Relaxed structures: SbTe

In SbTe, one Sb atom in 18 (site 2 of 3) was replaced by Be or Re. All runs used one cell of 36 atoms, in which the atoms and the lattice relaxed.

SbTe (P-3m1), relaxed in optPBE-vdW (VASP):
{"group": "P-3m1", "cell": {"a": 4.378, "c": 24.58}, "sites": [["Sb", "2c", 0, 0, 0.129], ["Sb", "2d", "1/3", "2/3", 0.4682], ["Sb", "2d", "1/3", "2/3", 0.7084], ["Te", "2c", 0, 0, 0.3617], ["Te", "2d", "1/3", "2/3", 0.2105], ["Te", "2d", "1/3", "2/3", 0.9406]]}

Be substituting for Sb (site 2 of 3) in SbTe (P-3m1), 1 in 18, relaxed in r2SCAN+rVV10 (VASP):
{"group": "P31m", "cell": {"a": 7.387, "c": 24.529}, "sites": [["Be", "1a", 0, 0, 0.3349], ["Sb", "1a", 0, 0, 0.5289], ["Sb", "2b", "1/3", "2/3", 0.285], ["Sb", "2b", "1/3", "2/3", 0.5279], ["Sb", "3c", 0, 0.3317, 0.4653], ["Sb", "3c", 0, 0.3331, 0.709], ["Sb", "3c", 0, 0.661, 0.1304], ["Sb", "3c", 0, 0.6665, 0.8712], ["Te", "1a", 0, 0, 0.0606], ["Te", "1a", 0, 0, 0.7892], ["Te", "2b", "1/3", "2/3", 0.06], ["Te", "2b", "1/3", "2/3", 0.7891], ["Te", "3c", 0, 0.3274, 0.2101], ["Te", "3c", 0, 0.3328, 0.9409], ["Te", "3c", 0, 0.6664, 0.6386], ["Te", "3c", 0, 0.6812, 0.3554]]}

Be substituting for Sb (site 2 of 3) in SbTe (P-3m1), 1 in 18, relaxed in rev-vdW-DF2 (VASP):
{"group": "P31m", "cell": {"a": 7.426, "c": 24.114}, "sites": [["Be", "1a", 0, 0, 0.3335], ["Sb", "1a", 0, 0, 0.5302], ["Sb", "2b", "1/3", "2/3", 0.2861], ["Sb", "2b", "1/3", "2/3", 0.5296], ["Sb", "3c", 0, 0.3321, 0.4647], ["Sb", "3c", 0, 0.3331, 0.7077], ["Sb", "3c", 0, 0.6595, 0.1286], ["Sb", "3c", 0, 0.6664, 0.8733], ["Te", "1a", 0, 0, 0.0574], ["Te", "1a", 0, 0, 0.7897], ["Te", "2b", "1/3", "2/3", 0.0557], ["Te", "2b", "1/3", "2/3", 0.7895], ["Te", "3c", 0, 0.3242, 0.2103], ["Te", "3c", 0, 0.3322, 0.9451], ["Te", "3c", 0, 0.6664, 0.6351], ["Te", "3c", 0, 0.6835, 0.3577]]}

Be substituting for Sb (site 2 of 3) in SbTe (P-3m1), 1 in 18, relaxed in optPBE-vdW (VASP):
{"group": "P31m", "cell": {"a": 7.515, "c": 24.819}, "sites": [["Be", "1a", 0, 0, 0.3356], ["Sb", "1a", 0, 0, 0.5287], ["Sb", "2b", "1/3", "2/3", 0.2849], ["Sb", "2b", "1/3", "2/3", 0.5279], ["Sb", "3c", 0, 0.3321, 0.4652], ["Sb", "3c", 0, 0.3331, 0.709], ["Sb", "3c", 0, 0.6601, 0.1296], ["Sb", "3c", 0, 0.6664, 0.872], ["Te", "1a", 0, 0, 0.0599], ["Te", "1a", 0, 0, 0.7895], ["Te", "2b", "1/3", "2/3", 0.0592], ["Te", "2b", "1/3", "2/3", 0.7895], ["Te", "3c", 0, 0.3282, 0.2097], ["Te", "3c", 0, 0.3327, 0.9416], ["Te", "3c", 0, 0.6664, 0.6387], ["Te", "3c", 0, 0.6837, 0.3552]]}

Re substituting for Sb (site 2 of 3) in SbTe (P-3m1), 1 in 18, spin-polarized, relaxed in r2SCAN+rVV10 (VASP):
{"group": "P31m", "cell": {"a": 7.416, "c": 23.972}, "sites": [["Re", "1a", 0, 0, 0.2876], ["Sb", "1a", 0, 0, 0.5257], ["Sb", "2b", "1/3", "2/3", 0.2945], ["Sb", "2b", "1/3", "2/3", 0.5267], ["Sb", "3c", 0, 0.3336, 0.7067], ["Sb", "3c", 0, 0.3342, 0.4619], ["Sb", "3c", 0, 0.6652, 0.1354], ["Sb", "3c", 0, 0.6671, 0.8717], ["Te", "1a", 0, 0, 0.0662], ["Te", "1a", 0, 0, 0.7898], ["Te", "2b", "1/3", "2/3", 0.0636], ["Te", "2b", "1/3", "2/3", 0.7893], ["Te", "3c", 0, 0.3027, 0.2212], ["Te", "3c", 0, 0.3331, 0.9432], ["Te", "3c", 0, 0.6658, 0.6352], ["Te", "3c", 0, 0.7081, 0.3522]]}

Re substituting for Sb (site 2 of 3) in SbTe (P-3m1), 1 in 18, spin-polarized, relaxed in rev-vdW-DF2 (VASP):
{"group": "P31m", "cell": {"a": 7.473, "c": 23.531}, "sites": [["Re", "1a", 0, 0, 0.288], ["Sb", "1a", 0, 0, 0.5269], ["Sb", "2b", "1/3", "2/3", 0.2946], ["Sb", "2b", "1/3", "2/3", 0.5286], ["Sb", "3c", 0, 0.3335, 0.7057], ["Sb", "3c", 0, 0.3351, 0.4615], ["Sb", "3c", 0, 0.6644, 0.1327], ["Sb", "3c", 0, 0.667, 0.874], ["Te", "1a", 0, 0, 0.0619], ["Te", "1a", 0, 0, 0.7907], ["Te", "2b", "1/3", "2/3", 0.059], ["Te", "2b", "1/3", "2/3", 0.7902], ["Te", "3c", 0, 0.3012, 0.2209], ["Te", "3c", 0, 0.3331, 0.9477], ["Te", "3c", 0, 0.6659, 0.6324], ["Te", "3c", 0, 0.7091, 0.3543]]}

Re substituting for Sb (site 2 of 3) in SbTe (P-3m1), 1 in 18, spin-polarized, relaxed in optPBE-vdW (VASP):
{"group": "P31m", "cell": {"a": 7.553, "c": 24.285}, "sites": [["Re", "1a", 0, 0, 0.2871], ["Sb", "1a", 0, 0, 0.5267], ["Sb", "2b", "1/3", "2/3", 0.2938], ["Sb", "2b", "1/3", "2/3", 0.5274], ["Sb", "3c", 0, 0.3336, 0.7072], ["Sb", "3c", 0, 0.3336, 0.4628], ["Sb", "3c", 0, 0.6658, 0.1338], ["Sb", "3c", 0, 0.6672, 0.8724], ["Te", "1a", 0, 0, 0.065], ["Te", "1a", 0, 0, 0.7904], ["Te", "2b", "1/3", "2/3", 0.0627], ["Te", "2b", "1/3", "2/3", 0.7899], ["Te", "3c", 0, 0.3007, 0.2206], ["Te", "3c", 0, 0.333, 0.9434], ["Te", "3c", 0, 0.6658, 0.6362], ["Te", "3c", 0, 0.7095, 0.3514]]}
